Relaxed structures: C

The amount of B in C was varied, by putting it in place of one C atom in cells of 32, 16 and 8 atoms. In each cell the atoms and the lattice relaxed.

B substituting for C in C (R-3m), 12.5% B, relaxed in rev-vdW-DF2 (VASP):
{"group": "R3m", "cell": {"a": 5.04, "c": 9.559}, "sites": [["B", "3a", 0, 0, 0.8351], ["C", "3a", 0, 0, 0.165], ["C", "9b", 0.0099, 0.5049, 0.1667], ["C", "9b", 0.169, 0.338, 0.1666]]}
